Relaxed structures: InGaP2

In InGaP2, one In atom in 8 (site 1 of 2) was replaced by Cd, Sn or Pb. All runs used one cell of 32 atoms, in which the atoms and the lattice relaxed.

Cd substituting for In (site 1 of 2) in InGaP2 (R3m), 1 in 8, spin-polarized, relaxed in PBEsol (VASP):
{"group": "R3m", "cell": {"a": 7.961, "c": 39.549}, "sites": [["Cd", "3a", 0, 0, 0.9996], ["Ga", "3a", 0, 0, 0.2475], ["Ga", "3a", 0, 0, 0.5028], ["Ga", "9b", 0.0012, 0.5006, 0.2478], ["Ga", "9b", 0.1667, 0.3334, 0.836], ["In", "3a", 0, 0, 0.7528], ["In", "9b", 0.0016, 0.5008, 0.7533], ["In", "9b", 0.1682, 0.3363, 0.3309], ["P", "3a", 0, 0, 0.0622], ["P", "3a", 0, 0, 0.307], ["P", "3a", 0, 0, 0.5622], ["P", "3a", 0, 0, 0.8172], ["P", "9b", 0.0003, 0.5002, 0.5624], ["P", "9b", 0.0009, 0.5005, 0.0616], ["P", "9b", 0.1671, 0.3341, 0.1508], ["P", "9b", 0.1689, 0.3377, 0.6401]]}

Sn substituting for In (site 1 of 2) in InGaP2 (R3m), 1 in 8, relaxed in PBEsol (VASP):
{"group": "R3m", "cell": {"a": 8.021, "c": 39.445}, "sites": [["Ga", "3a", 0, 0, 0.2468], ["Ga", "3a", 0, 0, 0.5027], ["Ga", "9b", 0.1668, 0.3337, 0.8357], ["Ga", "9b", 0.1671, 0.3341, 0.5797], ["In", "3a", 0, 0, 0.7534], ["In", "9b", 0.003, 0.5015, 0.9984], ["In", "9b", 0.1674, 0.3349, 0.0868], ["P", "3a", 0, 0, 0.0626], ["P", "3a", 0, 0, 0.3068], ["P", "3a", 0, 0, 0.5627], ["P", "3a", 0, 0, 0.8177], ["P", "9b", 0.0026, 0.5013, 0.3067], ["P", "9b", 0.1667, 0.3334, 0.1511], ["P", "9b", 0.1668, 0.3335, 0.8958], ["P", "9b", 0.1668, 0.3336, 0.3957], ["Sn", "3a", 0, 0, 0.9977]]}
